Relaxed structures: Ca2ZnNSb

In Ca2ZnNSb, a fraction x of the Ca atoms was replaced by Ba. Every composition used one cell of 10 atoms with 4 of these sites, and the atoms and the lattice relaxed.

Ca2ZnNSb (P21/m), relaxed in PBEsol (Quantum ESPRESSO):
{"group": "P2_1/m", "cell": {"a": 6.834, "b": 3.989, "c": 8.154, "beta": 107.92}, "sites": [["Ca", "2e", 0.1833, 0.75, 0.3631], ["Ca", "2e", 0.1852, 0.75, 0.9677], ["N", "2e", 0.1594, 0.25, 0.1671], ["Sb", "2e", 0.3055, 0.25, 0.695], ["Zn", "2e", 0.4503, 0.25, 0.2413]]}

Ca2ZnNSb (P21/m), relaxed in WC (SIESTA):
{"group": "P2_1/m", "cell": {"a": 6.896, "b": 3.999, "c": 8.15, "beta": 107.77}, "sites": [["Ca", "2e", 0.1828, 0.75, 0.3632], ["Ca", "2e", 0.1834, 0.75, 0.9663], ["N", "2e", 0.1595, 0.25, 0.1664], ["Sb", "2e", 0.3027, 0.25, 0.6938], ["Zn", "2e", 0.4497, 0.25, 0.2403]]}

BaCa3Zn2N2Sb2 (Pm), relaxed in PBEsol (Quantum ESPRESSO):
{"group": "Pm", "cell": {"a": 6.975, "b": 4.079, "c": 8.454, "beta": 107.85}, "sites": [["Ba", "1b", 0.1961, 0.5, 0.3765], ["Ca", "1a", 0.8063, 0, 0.6423], ["Ca", "1a", 0.8199, 0, 0.0313], ["Ca", "1b", 0.1751, 0.5, 0.9635], ["N", "1a", 0.1593, 0, 0.1456], ["N", "1b", 0.8373, 0.5, 0.8285], ["Sb", "1a", 0.322, 0, 0.7293], ["Sb", "1b", 0.6831, 0.5, 0.2974], ["Zn", "1a", 0.4464, 0, 0.2061], ["Zn", "1b", 0.5545, 0.5, 0.7795]]}

BaCa3Zn2N2Sb2 (Pm), relaxed in r2SCAN (VASP):
{"group": "Pm", "cell": {"a": 7.042, "b": 4.118, "c": 8.614, "beta": 108.08}, "sites": [["Ba", "1b", 0.194, 0.5, 0.3742], ["Ca", "1a", 0.808, 0, 0.6435], ["Ca", "1a", 0.8193, 0, 0.0293], ["Ca", "1b", 0.1767, 0.5, 0.9645], ["N", "1a", 0.1608, 0, 0.1464], ["N", "1b", 0.8361, 0.5, 0.8293], ["Sb", "1a", 0.3229, 0, 0.7275], ["Sb", "1b", 0.6814, 0.5, 0.2972], ["Zn", "1a", 0.447, 0, 0.2105], ["Zn", "1b", 0.5537, 0.5, 0.7776]]}

BaCa3Zn2N2Sb2 (Pm), relaxed in WC (SIESTA):
{"group": "Pm", "cell": {"a": 7.027, "b": 4.092, "c": 8.446, "beta": 107.81}, "sites": [["Ba", "1b", 0.198, 0.5, 0.3764], ["Ca", "1a", 0.8048, 0, 0.6411], ["Ca", "1a", 0.822, 0, 0.0323], ["Ca", "1b", 0.1727, 0.5, 0.9621], ["N", "1a", 0.1602, 0, 0.1455], ["N", "1b", 0.8362, 0.5, 0.8295], ["Sb", "1a", 0.3178, 0, 0.7287], ["Sb", "1b", 0.6873, 0.5, 0.2988], ["Zn", "1a", 0.447, 0, 0.203], ["Zn", "1b", 0.554, 0.5, 0.7827]]}

BaCaZnNSb (P21/m), relaxed in PBEsol (Quantum ESPRESSO):
{"group": "P2_1/m", "cell": {"a": 7.063, "b": 4.171, "c": 8.666, "beta": 107.61}, "sites": [["Ba", "2e", 0.2007, 0.75, 0.3718], ["Ca", "2e", 0.1733, 0.75, 0.9667], ["N", "2e", 0.1623, 0.25, 0.1504], ["Sb", "2e", 0.3281, 0.25, 0.7306], ["Zn", "2e", 0.4433, 0.25, 0.1952]]}

BaCaZnNSb (P21/m), relaxed in r2SCAN (VASP):
{"group": "P2_1/m", "cell": {"a": 7.138, "b": 4.209, "c": 8.849, "beta": 107.93}, "sites": [["Ba", "2e", 0.1979, 0.75, 0.3693], ["Ca", "2e", 0.1748, 0.75, 0.9684], ["N", "2e", 0.1633, 0.25, 0.1507], ["Sb", "2e", 0.3294, 0.25, 0.7292], ["Zn", "2e", 0.4438, 0.25, 0.2]]}

BaCaZnNSb (P21/m), relaxed in WC (SIESTA):
{"group": "P2_1/m", "cell": {"a": 7.107, "b": 4.187, "c": 8.643, "beta": 107.51}, "sites": [["Ba", "2e", 0.2026, 0.75, 0.3727], ["Ca", "2e", 0.1712, 0.75, 0.9655], ["N", "2e", 0.1632, 0.25, 0.15], ["Sb", "2e", 0.3239, 0.25, 0.7295], ["Zn", "2e", 0.4437, 0.25, 0.1918]]}

Ba3CaZn2N2Sb2 (Pm), relaxed in PBEsol (Quantum ESPRESSO):
{"group": "Pm", "cell": {"a": 7.201, "b": 4.249, "c": 9.065, "beta": 108.65}, "sites": [["Ba", "1a", 0.8008, 0, 0.6296], ["Ba", "1b", 0.1797, 0.5, 0.3678], ["Ba", "1b", 0.2041, 0.5, 0.9648], ["Ca", "1a", 0.8244, 0, 0.0298], ["N", "1a", 0.1597, 0, 0.1631], ["N", "1b", 0.8316, 0.5, 0.8486], ["Sb", "1a", 0.3347, 0, 0.6989], ["Sb", "1b", 0.6684, 0.5, 0.2841], ["Zn", "1a", 0.4417, 0, 0.2344], ["Zn", "1b", 0.5549, 0.5, 0.7789]]}

Ba3CaZn2N2Sb2 (Pm), relaxed in r2SCAN (VASP):
{"group": "Pm", "cell": {"a": 7.282, "b": 4.291, "c": 9.224, "beta": 108.92}, "sites": [["Ba", "1a", 0.8012, 0, 0.6306], ["Ba", "1b", 0.1806, 0.5, 0.3663], ["Ba", "1b", 0.2019, 0.5, 0.9654], ["Ca", "1a", 0.8241, 0, 0.0288], ["N", "1a", 0.1613, 0, 0.1635], ["N", "1b", 0.8306, 0.5, 0.8482], ["Sb", "1a", 0.3359, 0, 0.7011], ["Sb", "1b", 0.6675, 0.5, 0.2841], ["Zn", "1a", 0.442, 0, 0.2334], ["Zn", "1b", 0.555, 0.5, 0.7785]]}

Ba3CaZn2N2Sb2 (Pm), relaxed in WC (SIESTA):
{"group": "Pm", "cell": {"a": 7.228, "b": 4.264, "c": 9.057, "beta": 108.5}, "sites": [["Ba", "1a", 0.8, 0, 0.6293], ["Ba", "1b", 0.1804, 0.5, 0.3682], ["Ba", "1b", 0.2034, 0.5, 0.965], ["Ca", "1a", 0.8243, 0, 0.0305], ["N", "1a", 0.1599, 0, 0.1626], ["N", "1b", 0.8321, 0.5, 0.849], ["Sb", "1a", 0.3305, 0, 0.6974], ["Sb", "1b", 0.6723, 0.5, 0.2842], ["Zn", "1a", 0.4423, 0, 0.2336], ["Zn", "1b", 0.5549, 0.5, 0.7802]]}

Ba2ZnNSb (P21/m), relaxed in PBEsol (Quantum ESPRESSO):
{"group": "P2_1/m", "cell": {"a": 7.294, "b": 4.328, "c": 9.281, "beta": 108.69}, "sites": [["Ba", "2e", 0.1891, 0.75, 0.3713], ["Ba", "2e", 0.2025, 0.75, 0.9654], ["N", "2e", 0.1703, 0.25, 0.1686], ["Sb", "2e", 0.3352, 0.25, 0.6982], ["Zn", "2e", 0.4457, 0.25, 0.2426]]}

Ba2ZnNSb (P21/m), relaxed in r2SCAN (VASP):
{"group": "P2_1/m", "cell": {"a": 7.379, "b": 4.37, "c": 9.448, "beta": 108.96}, "sites": [["Ba", "2e", 0.1906, 0.75, 0.3703], ["Ba", "2e", 0.1999, 0.75, 0.9653], ["N", "2e", 0.1714, 0.25, 0.169], ["Sb", "2e", 0.336, 0.25, 0.7001], ["Zn", "2e", 0.4455, 0.25, 0.2407]]}

Ba2ZnNSb (P21/m), relaxed in WC (SIESTA):
{"group": "P2_1/m", "cell": {"a": 7.313, "b": 4.343, "c": 9.275, "beta": 108.56}, "sites": [["Ba", "2e", 0.1886, 0.75, 0.3711], ["Ba", "2e", 0.2032, 0.75, 0.9659], ["N", "2e", 0.1694, 0.25, 0.1673], ["Sb", "2e", 0.3314, 0.25, 0.6965], ["Zn", "2e", 0.4456, 0.25, 0.2425]]}
